Crystal record: GaWO4F (P4/nmm)

This crystal was derived from GaMoO4F (P4/nmm) by replacing Mo by W.

Method
The geometry is from HSE06 (our DFT code, 420 eV cutoff) under symmetry constraints. Values from r2SCAN (our DFT code), the machine-learned potential PET-OMat-S and PBEsol (our DFT code) follow a separate relaxation.

Computing times, on virtual CPUs of a shared Intel Xeon server
Method | k-points | One run
HSE06 (our DFT code) | 4×4×6 | 4.6 min on 2 CPUs
PBEsol (our DFT code) | 4×4×6 | 71 s on 1 CPU
r2SCAN (our DFT code) | 4×4×6 | 87 s on 1 CPU
mBJ (VASP) | 4×4×6 | not given
HSE06+BSE (VASP) | 4×4×6 | not given
PET-OMat-S | n/a | under 1 s on 1 CPU
One run is the wall time to compute the 14-atom cell from scratch, at fixed geometry with those k-points, plus any analysis of its bands, orbitals and charges, which differs between methods. The time of a method with +BSE in its name includes its semilocal bands and screening, but not the run whose gap it borrows.

Spin-orbit coupling is left out of the properties listed below, though the crystal holds W.

Structure
The crystal is tetragonal (P4/nmm). Its primitive cell in POSCAR format:
GaWO4F
1.0
6.7697 0 0
0 6.7697 0
0 0 4.0621
O F Ga W
8 2 2 2
Direct
0.5 0.2843 0.2438
0 0.2157 0.7562
0.2157 0 0.2438
0.2843 0.5 0.7562
0.5 0.7157 0.2438
0 0.7843 0.7562
0.7843 0 0.2438
0.7157 0.5 0.7562
0.5 0 0.7433
0 0.5 0.2567
0.5 0 0.271
0 0.5 0.729
0 0 0
0.5 0.5 0

Ga has 2 F at 1.92 to 2.14 and 4 O at 1.93 Å; W has 4 O at 1.76 Å.

Properties
Band gap (eV): HSE06 gives 5.15, r2SCAN gives 3.98, PBEsol gives 3.41
Formation energy (eV/atom): HSE06 gives −2.166, r2SCAN gives −2.321, PBEsol gives −2.151
Volume per atom (Å³): HSE06 gives 13.30, r2SCAN gives 13.11, PET-OMat-S gives 13.90, PBEsol gives 13.18
Mean static permittivity: PBEsol gives 8.6
Bulk modulus (GPa): PET-OMat-S gives 78, PBEsol gives 101
Harmonic-mean electron mass (m_e): r2SCAN gives 1.298, PBEsol gives 1.241
Harmonic-mean hole mass (m_e): r2SCAN gives 2.20, PBEsol gives 2.22

In HSE06 the gap is indirect. Excitons were added by the Bethe-Salpeter equation (HSE06+BSE, in VASP), on PBEsol bands moved rigidly to the gap of HSE06. In tests, such excitons' binding energies lay up to 35% above those of published calculations. The ions are held still. In a polar crystal their screening weakens the real binding, at times severalfold if it is well under 1 eV. The equation's k-mesh and limited bands can put its refractive index 5% off, or 10% near the absorption edge. HSE06's gap is often 1 to 3 eV too narrow in a wide-gap crystal, and about 1 eV in a thin film, which puts the excitons too low by as much, and an index up to 15% too high. In HSE06+BSE, the lowest direct exciton's binding energy is 1.45 eV, the lowest bright exciton's energy is 4.32 eV and the mean refractive index at 589 nm is 1.87. The binding energy counts from the smallest direct gap, and that exciton is dark or weak.

Stability
At 0 K, HSE06 finds it unstable, with imaginary vibration at the zone centre (down to 40i cm⁻¹).